W2RuNi2Si4 (P3m1)

The starting structure is that of NiSi2 (Fm-3m), with 1/3 of the Ni replaced by Ru and 1/3 of the Si replaced by W in one ordered arrangement.

How was it computed?
r2SCAN: meta-GGA DFT (our DFT code), gave the structure
HSE06: hybrid DFT (our DFT code), relaxed for itself
PBEsol: plane-wave DFT (our DFT code), relaxed for itself

Computing times, on virtual CPUs of a shared AMD EPYC server
Method | k-points | One run
r2SCAN (our DFT code) | 10×10×3 | 58 s on 1 CPU
PBEsol (our DFT code) | 10×10×3 | 38 s on 1 CPU
r2SCAN+rVV10 (our DFT code) | 10×10×3 | 38 s on 1 CPU
OFR2 (VASP) | 10×10×3 | not given
HSE06 (our DFT code) | 10×10×3 | 65 s on 6 CPUs
One run is the wall time to compute the 9-atom cell from scratch, at fixed geometry with those k-points, plus any analysis of its bands, orbitals and charges, which differs between methods.

The properties listed below are for a state with no moment on Ni. HSE06 tends to make a metal's bands too wide and its moments too large, so a GGA is often nearer to measurement. The density of states is a broadened average over interpolated bands, and can be 20% or more from the value at the Fermi level itself.

Where are the atoms?
{"space_group": "P3m1 (No. 156)", "abc_angstrom": [3.919, 3.919, 9.949], "angles": [90, 90, 120], "sites": [["Si", "1c", 0.6667, 0.3333, 0.9057], ["Si", "1a", 0, 0, 0.756], ["Si", "1b", 0.3333, 0.6667, 0.5741], ["Si", "1a", 0, 0, 0.2589], ["Ni", "1c", 0.6667, 0.3333, 0.6716], ["Ni", "1b", 0.3333, 0.6667, 0.3264], ["Ru", "1a", 0, 0, 0.0017], ["W", "1c", 0.6667, 0.3333, 0.4192], ["W", "1b", 0.3333, 0.6667, 0.0863]]}

What does the calculation predict?
Formation energy (eV/atom): r2SCAN gives −0.078, HSE06 gives −0.082, PBEsol gives −0.129
Volume per atom (Å³): r2SCAN gives 14.70, HSE06 gives 14.58, PBEsol gives 14.58
Bulk modulus (GPa): r2SCAN gives 195, PBEsol gives 197
Density of states at E_F (states/eV per atom): r2SCAN gives 0.41, HSE06 gives 0.31, PBEsol gives 0.43

It has no band gap in r2SCAN, and the states at the Fermi level are mainly W d and Ni d. It has none in HSE06 either.

What is known of its stability?
At 0 K, PBEsol finds no imaginary vibration at the zone centre, though the machine-learned potential SevenNet-0 finds it unstable, with imaginary vibration at the zone centre (down to 41i cm⁻¹).